Relaxed structures: PdPTe

One point defect at a time was put into PdPTe: Te-on-Pd antisite; Te vacancy; H interstitial. The perfect cell has 24 atoms. Its lattice was held, and the atoms relaxed.

A neutral Te-on-Pd antisite in PdPTe (Cm), 24-atom cell, relaxed in LDA (VASP):
24
Lattice="-6.7557 0 4.383 7.0479 0 4.82 -0.1461 7.2597 -4.6015" pbc="T T T"
Te 1.304 5.435 -1.316
Pd -3.427 5.391 0.016
Pd -0.034 3.618 0.127
Pd 3.393 5.459 0.269
Te 0.139 0 0.502
P -4.826 3.649 1.019
P -1.319 5.441 1.098
P -1.463 1.96 1.22
P 2.076 3.611 1.238
P 5.439 5.299 1.438
Te -5.374 1.901 2.954
Te -2.012 0 3.153
Te -1.992 3.693 3.157
Te 1.527 5.358 3.172
Te 4.757 0 3.286
Te 1.45 1.824 3.285
Te 4.91 3.567 3.375
Pd -3.281 1.869 4.617
Pd 0.093 0 4.712
Pd 0.112 3.642 4.729
Pd 3.539 1.801 4.871
P -1.173 1.819 5.7
P -3.949 0 5.944
P 2.16 0 5.857

A neutral Te vacancy in PdPTe (Cm), 24-atom cell, relaxed in LDA (VASP):
23
Lattice="-6.7557 0 4.383 7.0479 0 4.82 -0.1461 7.2597 -4.6015" pbc="T T T"
Te 1.369 5.471 -1.303
Pd -3.455 5.402 0.058
Pd -0.053 0 0.216
Pd 0.005 3.614 0.168
Pd 3.475 5.641 0.29
P -4.759 3.553 1.027
P -1.342 1.742 1.109
P -1.317 5.361 1.067
P 2.143 3.707 1.246
P 5.559 5.517 1.327
Te -5.423 1.79 3.078
Te -1.986 0 3.214
Te -1.982 3.845 3.229
Te 1.515 1.789 3.298
Te 1.479 5.47 3.296
Te 4.92 3.414 3.447
Pd -3.308 1.857 4.66
Pd 0.08 0 4.813
Pd 0.151 3.646 4.77
Pd 3.621 1.618 4.892
P -4.621 0 5.574
P -1.171 1.899 5.669
P 2.193 0 5.887

A neutral H interstitial in PdPTe (Cm), 24-atom cell, relaxed in LDA (VASP):
25
Lattice="-6.7557 0 4.383 7.0479 0 4.82 -0.1461 7.2597 -4.6015" pbc="T T T"
Te -2.137 7.224 -1.39
Te 1.331 5.445 -1.299
Pd -3.665 5.445 -0.007
Pd -0.062 0.011 0.218
Pd -0.028 3.604 0.192
Pd 3.404 5.445 0.309
P -4.867 3.633 1.09
P -4.867 7.257 1.09
P -1.401 1.814 1.222
H -2.415 5.445 1.185
P 2.087 3.614 1.285
P -0.901 5.445 1.417
P 5.504 5.445 1.412
Te -5.445 1.802 3.108
Te 1.457 1.827 3.326
Te -2.015 3.582 3.272
Te 1.332 5.445 3.257
Te 4.911 3.666 3.43
Te 4.887 0.048 3.491
Pd -3.353 1.768 4.707
Pd 0.118 0.026 4.793
Pd 0.084 3.619 4.82
Pd 3.549 1.862 4.926
P -1.255 1.816 5.823
P 2.233 0.016 5.887
